Relaxed structures: CsO2

One point defect at a time was put into strained CsO2: O vacancy; Cs vacancy; C interstitial. The perfect cell has 24 atoms. Its lattice was held, and the atoms relaxed.

CsO2 (I4/mmm), under -2% of biaxial strain in the (001) plane, relaxed in PBEsol:
{"group": "I4/mmm", "cell": {"a": 4.237, "c": 7.16}, "sites": [["Cs", "2a", 0, 0, 0], ["O", "4e", 0, 0, 0.4074]]}

CsO2 (I4/mmm), under -2% of biaxial strain in the (001) plane, relaxed in r2SCAN:
{"group": "I4/mmm", "cell": {"a": 4.237, "c": 7.271}, "sites": [["Cs", "2a", 0, 0, 0], ["O", "4e", 0, 0, 0.4087]]}

A neutral O vacancy in CsO2 (I4/mmm), under -2% of biaxial strain in the (001) plane, 24-atom cell, relaxed in PBEsol:
{"group": "I4mm", "cell": {"a": 8.474, "c": 14.319}, "sites": [["Cs", "2a", 0, 0, 0.5306], ["Cs", "2a", 0, 0, 0.9736], ["Cs", "4b", 0, 0.5, 0.002], ["Cs", "8c", 0.2407, 0.2407, 0.7521], ["O", "2a", 0, 0, 0.2062], ["O", "2a", 0, 0, 0.2968], ["O", "2a", 0, 0, 0.7521], ["O", "4b", 0, 0.5, 0.2059], ["O", "4b", 0, 0.5, 0.2982], ["O", "8c", 0.2428, 0.2428, 0.4562], ["O", "8c", 0.2429, 0.2429, 0.048]]}

A neutral Cs vacancy in CsO2 (I4/mmm), under -2% of biaxial strain in the (001) plane, 24-atom cell, relaxed in PBEsol:
{"group": "I4/mmm", "cell": {"a": 8.474, "c": 14.319}, "sites": [["Cs", "2b", 0, 0, 0.5], ["Cs", "4c", 0, 0.5, 0], ["Cs", "8f", 0.25, 0.25, 0.25], ["O", "4e", 0, 0, 0.2129], ["O", "4e", 0, 0, 0.3047], ["O", "8g", 0, 0.5, 0.2037], ["O", "16m", 0.2468, 0.2468, 0.4546]]}

A neutral Cs vacancy in CsO2 (I4/mmm), under -2% of biaxial strain in the (001) plane, 24-atom cell, relaxed in r2SCAN:
{"group": "I4/mmm", "cell": {"a": 8.474, "c": 14.542}, "sites": [["Cs", "2b", 0, 0, 0.5], ["Cs", "4c", 0, 0.5, 0], ["Cs", "8f", 0.25, 0.25, 0.25], ["O", "4e", 0, 0, 0.214], ["O", "4e", 0, 0, 0.3045], ["O", "8g", 0, 0.5, 0.2044], ["O", "16m", 0.2496, 0.2496, 0.0447]]}

A neutral C interstitial in CsO2 (I4/mmm), under -2% of biaxial strain in the (001) plane, 24-atom cell, relaxed in PBEsol:
25
Lattice="0 -8.4738 0 -8.4738 0 0 -4.2369 -4.2369 -7.1597" pbc="T T T"
Cs -12.524 -8.129 -6.963
Cs -8.376 -8.036 -6.963
Cs -4.155 -12.317 -6.723
O -10.359 -5.789 -6.56
O -6.309 -10.211 -6.369
O -10.384 -10.151 -6.268
O -7.987 -5.615 -5.377
O -10.166 -4.946 -5.401
C -8.923 -5.037 -4.786
O -4.685 -8.639 -4.307
O -8.895 -8.605 -3.865
O -4.842 -4.477 -3.907
O -8.925 -4.486 -3.651
Cs -6.794 -2.3 -3.61
Cs -2.646 -2.332 -3.603
Cs -2.811 -6.491 -3.303
Cs -6.692 -6.636 -3.08
O -4.715 -8.816 -2.97
O -9.259 -8.505 -2.613
O -4.757 -4.323 -2.571
O -9.145 -1.606 -1.626
O -1.708 -1.633 -0.819
O -1.919 -5.872 -0.536
O -6.281 -5.942 -0.439
Cs -4.101 -7.989 -0.344

A neutral C interstitial in CsO2 (I4/mmm), under -2% of biaxial strain in the (001) plane, 24-atom cell, relaxed in r2SCAN:
25
Lattice="0 -8.4738 0 -8.4738 0 0 -4.2369 -4.2369 -7.2708" pbc="T T T"
Cs -12.433 -8.105 -7.085
Cs -8.276 -8.002 -7.059
Cs -4.177 -12.369 -6.825
O -10.322 -5.799 -6.631
O -6.255 -10.206 -6.488
O -10.284 -10.172 -6.378
O -10.147 -4.921 -5.48
O -7.959 -5.544 -5.422
C -8.92 -5.007 -4.843
O -4.752 -8.622 -4.405
O -8.99 -8.57 -3.895
O -4.903 -4.469 -3.919
O -8.956 -4.493 -3.696
Cs -6.878 -2.287 -3.705
Cs -2.673 -2.326 -3.691
Cs -2.83 -6.475 -3.371
O -4.756 -8.815 -3.068
Cs -6.769 -6.66 -3.071
O -9.287 -8.507 -2.614
O -4.813 -4.31 -2.585
O -9.155 -1.644 -1.688
O -1.717 -1.697 -0.87
O -1.849 -5.877 -0.543
Cs -4.051 -8.042 -0.39
O -6.205 -5.966 -0.433
